Relaxed structures: BaSrTi2O6

In BaSrTi2O6, a fraction x of the Ti atoms was replaced by Zr. Every composition used one cell of 10 atoms with 2 of these sites, and the atoms and the lattice relaxed.

BaSrTi2O6 (I4mm), relaxed in PBE+U (Quantum ESPRESSO):
{"group": "I4mm", "cell": {"a": 5.64, "c": 8.034}, "sites": [["Ba", "2a", 0, 0, 0.7887], ["O", "4b", 0, 0.5, 0.2807], ["O", "8c", 0.2491, 0.2491, 0.5325], ["Sr", "2a", 0, 0, 0.2932], ["Ti", "4b", 0, 0.5, 0.0433]]}
